Relaxed structures: Ta2C

One point defect at a time was put into Ta2C: C vacancy; Ta vacancy; H interstitial. The perfect cell has 27 atoms. Its lattice was held, and the atoms relaxed.

A neutral H interstitial in Ta2C (P-3m1), 27-atom cell, relaxed in PBEsol (GPAW):
{"group": "R3m", "cell": {"a": 9.294, "c": 14.771}, "sites": [["C", "9b", 0.2209, 0.1104, 0.7694], ["C", "9b", 0.2221, 0.111, 0.4356], ["C", "9b", 0.2222, 0.4444, 0.7692], ["H", "3a", 0, 0, 0.5645], ["Ta", "3a", 0, 0, 0.0183], ["Ta", "3a", 0, 0, 0.3509], ["Ta", "3a", 0, 0, 0.6895], ["Ta", "9b", 0.1061, 0.5531, 0.1853], ["Ta", "9b", 0.1102, 0.5551, 0.521], ["Ta", "9b", 0.1111, 0.2222, 0.1867], ["Ta", "18c", 0, 0.3337, 0.3515]]}
